Relaxed structures: TaMo2Se6

Biaxial strain was applied to TaMo2Se6 in the (001) plane. Positive strain is tensile. Indices refer to the conventional cell of the ordered crystal (Cm). On the hexagonal axes of the simpler crystal in which Mo and Ta aren't told apart, (001) is of the type {0001}. The atoms and the rest of the lattice relaxed, so that the only stress is the imposed one.

TaMo2Se6 (Cm), relaxed in rev-vdW-DF2 (VASP):
{"group": "Cm", "cell": {"a": 17.476, "b": 3.364, "c": 6.656, "beta": 107.13}, "sites": [["Mo", "2a", 0.28, 0.5, 0.9996], ["Mo", "2a", 0.4429, 0, 0.9995], ["Se", "2a", 0.0238, 0.5, 0.7341], ["Se", "2a", 0.0834, 0.5, 0.2659], ["Se", "2a", 0.1948, 0, 0.7394], ["Se", "2a", 0.2531, 0, 0.2603], ["Se", "2a", 0.36, 0.5, 0.7389], ["Se", "2a", 0.4185, 0.5, 0.2601], ["Ta", "2a", 0.1098, 0, 0.9992]]}

TaMo2Se6 (Cm), -0.8% biaxial strain in the (001) plane, relaxed in r2SCAN+D3(BJ) (VASP):
{"group": "Cm", "cell": {"a": 17.345, "b": 3.338, "c": 6.684, "beta": 106.88}, "sites": [["Mo", "2a", 0.0571, 0.5, 0.0005], ["Mo", "2a", 0.2199, 0, 0.0003], ["Se", "2a", 0.0819, 0, 0.7429], ["Se", "2a", 0.1396, 0, 0.2581], ["Se", "2a", 0.2474, 0.5, 0.7431], ["Se", "2a", 0.3048, 0.5, 0.2573], ["Se", "2a", 0.417, 0, 0.7376], ["Se", "2a", 0.4757, 0, 0.2626], ["Ta", "2a", 0.3903, 0.5, 0.0006]]}

TaMo2Se6 (Cm), -0.8% biaxial strain in the (001) plane, relaxed in rev-vdW-DF2 (VASP):
{"group": "Cm", "cell": {"a": 17.336, "b": 3.338, "c": 6.682, "beta": 106.9}, "sites": [["Mo", "2a", 0.28, 0.5, 0.9996], ["Mo", "2a", 0.4429, 0, 0.9995], ["Se", "2a", 0.0238, 0.5, 0.7338], ["Se", "2a", 0.0834, 0.5, 0.2662], ["Se", "2a", 0.1947, 0, 0.739], ["Se", "2a", 0.2531, 0, 0.2605], ["Se", "2a", 0.36, 0.5, 0.7386], ["Se", "2a", 0.4186, 0.5, 0.2604], ["Ta", "2a", 0.1098, 0, 0.9993]]}

TaMo2Se6 (Cm), -1.6% biaxial strain in the (001) plane, relaxed in r2SCAN+D3(BJ) (VASP):
{"group": "Cm", "cell": {"a": 17.205, "b": 3.311, "c": 6.705, "beta": 106.67}, "sites": [["Mo", "2a", 0.2801, 0.5, 0.9996], ["Mo", "2a", 0.4429, 0, 0.9995], ["Se", "2a", 0.0243, 0.5, 0.7369], ["Se", "2a", 0.0831, 0.5, 0.2629], ["Se", "2a", 0.1951, 0, 0.7422], ["Se", "2a", 0.2527, 0, 0.2574], ["Se", "2a", 0.3604, 0.5, 0.7415], ["Se", "2a", 0.4182, 0.5, 0.2575], ["Ta", "2a", 0.1097, 0, 0.9994]]}

TaMo2Se6 (Cm), -1.6% biaxial strain in the (001) plane, relaxed in rev-vdW-DF2 (VASP):
{"group": "Cm", "cell": {"a": 17.196, "b": 3.311, "c": 6.707, "beta": 106.68}, "sites": [["Mo", "2a", 0.0571, 0.5, 0.0005], ["Mo", "2a", 0.2201, 0, 0.0004], ["Se", "2a", 0.0814, 0, 0.7393], ["Se", "2a", 0.14, 0, 0.2617], ["Se", "2a", 0.2469, 0.5, 0.7391], ["Se", "2a", 0.3053, 0.5, 0.2614], ["Se", "2a", 0.4165, 0, 0.7334], ["Se", "2a", 0.4762, 0, 0.2666], ["Ta", "2a", 0.3901, 0.5, 0.0006]]}

TaMo2Se6 (Cm), -2.4% biaxial strain in the (001) plane, relaxed in r2SCAN+D3(BJ) (VASP):
{"group": "Cm", "cell": {"a": 17.065, "b": 3.284, "c": 6.729, "beta": 106.45}, "sites": [["Mo", "2a", 0.0571, 0.5, 0.0004], ["Mo", "2a", 0.2199, 0, 0.0004], ["Se", "2a", 0.0818, 0, 0.742], ["Se", "2a", 0.1396, 0, 0.259], ["Se", "2a", 0.2474, 0.5, 0.7423], ["Se", "2a", 0.3049, 0.5, 0.2582], ["Se", "2a", 0.4169, 0, 0.7366], ["Se", "2a", 0.4757, 0, 0.2635], ["Ta", "2a", 0.3903, 0.5, 0.0006]]}

TaMo2Se6 (Cm), -2.4% biaxial strain in the (001) plane, relaxed in rev-vdW-DF2 (VASP):
{"group": "Cm", "cell": {"a": 17.056, "b": 3.284, "c": 6.735, "beta": 106.46}, "sites": [["Mo", "2a", 0.2799, 0.5, 0.9995], ["Mo", "2a", 0.4429, 0, 0.9996], ["Se", "2a", 0.0238, 0.5, 0.7331], ["Se", "2a", 0.0835, 0.5, 0.2669], ["Se", "2a", 0.1946, 0, 0.7383], ["Se", "2a", 0.2531, 0, 0.2611], ["Se", "2a", 0.36, 0.5, 0.738], ["Se", "2a", 0.4186, 0.5, 0.2611], ["Ta", "2a", 0.11, 0, 0.9994]]}

TaMo2Se6 (Cm), -2.4% biaxial strain in the (001) plane, other dimensions held, relaxed in r2SCAN+D3(BJ) (VASP):
{"group": "Cm", "cell": {"a": 17.065, "b": 3.284, "c": 6.65, "beta": 106.67}, "sites": [["Mo", "2a", 0.0571, 0.5, 0.0005], ["Mo", "2a", 0.22, 0, 0.0004], ["Se", "2a", 0.0815, 0, 0.7392], ["Se", "2a", 0.14, 0, 0.2618], ["Se", "2a", 0.247, 0.5, 0.7393], ["Se", "2a", 0.3053, 0.5, 0.2612], ["Se", "2a", 0.4165, 0, 0.7336], ["Se", "2a", 0.4761, 0, 0.2664], ["Ta", "2a", 0.3902, 0.5, 0.0006]]}

TaMo2Se6 (Cm), -2.4% biaxial strain in the (001) plane, other dimensions held, relaxed in rev-vdW-DF2 (VASP):
{"group": "Cm", "cell": {"a": 17.056, "b": 3.284, "c": 6.642, "beta": 106.74}, "sites": [["Mo", "2a", 0.2799, 0.5, 0.9995], ["Mo", "2a", 0.4429, 0, 0.9995], ["Se", "2a", 0.0234, 0.5, 0.7296], ["Se", "2a", 0.084, 0.5, 0.2704], ["Se", "2a", 0.1942, 0, 0.7348], ["Se", "2a", 0.2536, 0, 0.2647], ["Se", "2a", 0.3595, 0.5, 0.7346], ["Se", "2a", 0.419, 0.5, 0.2644], ["Ta", "2a", 0.11, 0, 0.9993]]}
